Relaxed structures: Nb4VIr5

Films of Nb4VIr5 were cut with (110) or (101) faces. Each has the bulk's composition, and bare surfaces. Indices refer to the conventional cell of the ordered crystal (P4/mmm). On the tetragonal axes of the simpler crystal in which V and Nb aren't told apart, (110) is of the type {110} and (101) is of the type {501}. The in-plane lattice was held at the bulk's, and all atoms relaxed.

Nb4VIr5 (P4/mmm), relaxed in PBEsol:
{"group": "P4/mmm", "cell": {"a": 2.823, "c": 18.984}, "sites": [["Ir", "1d", 0.5, 0.5, 0.5], ["Ir", "2h", 0.5, 0.5, 0.0881], ["Ir", "2h", 0.5, 0.5, 0.2959], ["Nb", "2g", 0, 0, 0.1942], ["Nb", "2g", 0, 0, 0.3978], ["V", "1a", 0, 0, 0]]}

The (110) surface of Nb4VIr5 (P4/mmm), 8.0 Å film, relaxed in r2SCAN:
40
Lattice="19.0251 0 0 0 4.0226 0 0 0 18.9882" pbc="T T F"
Nb 4.033 2.011 6.393
Nb 7.709 2.011 6.355
Nb 11.316 2.011 6.355
Nb 14.992 2.011 6.393
Ir 1.616 0 6.646
Ir 5.663 0 6.56
Ir 9.513 0 6.562
Ir 13.363 0 6.56
Ir 17.409 0 6.646
V 0 2.011 6.709
Nb 3.7 0 8.45
Nb 15.325 0 8.45
Nb 7.577 0 8.485
Nb 11.448 0 8.485
Ir 1.781 2.011 8.505
Ir 5.636 2.011 8.506
Ir 9.513 2.011 8.498
Ir 13.389 2.011 8.506
Ir 17.244 2.011 8.505
V 0 0 8.617
V 0 2.011 10.371
Ir 1.781 0 10.483
Ir 5.636 0 10.482
Ir 9.513 0 10.49
Ir 13.389 0 10.482
Ir 17.244 0 10.483
Nb 3.7 2.011 10.539
Nb 7.577 2.011 10.503
Nb 11.448 2.011 10.503
Nb 15.325 2.011 10.539
V 0 0 12.28
Ir 1.616 2.011 12.342
Ir 17.409 2.011 12.342
Ir 5.663 2.011 12.428
Ir 9.513 2.011 12.426
Ir 13.363 2.011 12.428
Nb 4.033 0 12.595
Nb 7.709 0 12.633
Nb 11.316 0 12.633
Nb 14.992 0 12.595

The (110) surface of Nb4VIr5 (P4/mmm), 8.0 Å film, relaxed in PBEsol:
40
Lattice="18.9836 0 0 0 3.9922 0 0 0 18.9882" pbc="T T F"
Nb 7.651 1.996 6.435
Nb 11.332 1.996 6.435
Nb 3.882 1.996 6.472
Nb 15.101 1.996 6.472
Ir 5.62 0 6.579
Ir 9.492 0 6.583
Ir 13.364 0 6.579
Ir 1.645 0 6.651
Ir 17.339 0 6.651
V 0 1.996 6.698
Nb 3.695 0 8.485
Nb 7.553 0 8.498
Nb 11.431 0 8.498
Nb 15.288 0 8.485
Ir 1.763 1.996 8.512
Ir 5.634 1.996 8.504
Ir 9.492 1.996 8.508
Ir 13.349 1.996 8.504
Ir 17.221 1.996 8.512
V 0 0 8.591
V 0 1.996 10.397
Ir 1.763 0 10.476
Ir 5.634 0 10.484
Ir 9.492 0 10.481
Ir 13.349 0 10.484
Ir 17.221 0 10.476
Nb 3.695 1.996 10.504
Nb 7.553 1.996 10.49
Nb 11.431 1.996 10.49
Nb 15.288 1.996 10.504
V 0 0 12.291
Ir 1.645 1.996 12.338
Ir 17.339 1.996 12.338
Ir 5.62 1.996 12.41
Ir 9.492 1.996 12.405
Ir 13.364 1.996 12.41
Nb 3.882 0 12.516
Nb 15.101 0 12.516
Nb 7.651 0 12.553
Nb 11.332 0 12.553

The (101) surface of Nb4VIr5 (P4/mmm), 11.2 Å film, relaxed in r2SCAN:
40
Lattice="19.2365 0 0 0 2.8444 0 0 0 23.6765" pbc="T T F"
Nb 11.301 0 6.561
Ir 1.513 1.422 6.822
Nb 15.201 0 7.238
Ir 5.189 1.422 7.151
Ir 9.187 1.422 7.497
V 18.982 0 7.898
Ir 13.043 1.422 8.067
Nb 3.289 0 8.314
Nb 7.042 0 8.339
Ir 16.988 1.422 8.727
Nb 10.786 0 9.142
Ir 1.116 1.422 9.484
Nb 14.712 0 9.849
Ir 5.222 1.422 9.96
Ir 8.472 1.422 10.254
V 18.385 0 10.585
Ir 12.491 1.422 10.873
Nb 3.017 0 11.129
Ir 16.436 1.422 11.526
Nb 6.787 0 11.809
Nb 10.369 0 11.868
Ir 0.72 1.422 12.15
Nb 14.138 0 12.547
Ir 4.665 1.422 12.804
V 18.007 0 13.091
Ir 8.684 1.422 13.422
Ir 11.934 1.422 13.716
Nb 2.443 0 13.828
Ir 16.039 1.422 14.193
Nb 6.369 0 14.534
Ir 0.168 1.422 14.949
Nb 10.114 0 15.338
Nb 13.867 0 15.363
Ir 4.113 1.422 15.609
V 17.41 0 15.778
Ir 7.969 1.422 16.179
Nb 1.954 0 16.439
Ir 11.966 1.422 16.526
Ir 15.643 1.422 16.855
Nb 5.854 0 17.115

The (101) surface of Nb4VIr5 (P4/mmm), 11.2 Å film, relaxed in PBEsol:
40
Lattice="19.1923 0 0 0 2.8229 0 0 0 23.6765" pbc="T T F"
Nb 11.259 0 6.631
Ir 1.453 1.411 6.805
Ir 5.249 1.411 7.222
Nb 15.152 0 7.255
Ir 9.176 1.411 7.627
V 18.867 0 7.876
Ir 13.014 1.411 8.117
Nb 3.245 0 8.222
Nb 7.044 0 8.521
Ir 16.904 1.411 8.768
Nb 10.82 0 9.228
Ir 1.093 1.411 9.446
Nb 14.694 0 9.865
Ir 5.055 1.411 9.942
Ir 8.595 1.411 10.357
V 18.348 0 10.549
Ir 12.526 1.411 10.928
Nb 2.931 0 11.1
Ir 16.419 1.411 11.552
Nb 6.699 0 11.716
Nb 10.417 0 11.96
Ir 0.697 1.411 12.125
Nb 14.185 0 12.576
Ir 4.59 1.411 12.749
V 17.961 0 13.128
Ir 8.522 1.411 13.32
Ir 12.061 1.411 13.735
Nb 2.422 0 13.812
Ir 16.023 1.411 14.23
Nb 6.296 0 14.448
Ir 0.212 1.411 14.908
Nb 10.073 0 15.155
Nb 13.871 0 15.455
Ir 4.102 1.411 15.559
V 17.442 0 15.801
Ir 7.941 1.411 16.049
Nb 1.964 0 16.421
Ir 11.868 1.411 16.455
Ir 15.663 1.411 16.871
Nb 5.858 0 17.045
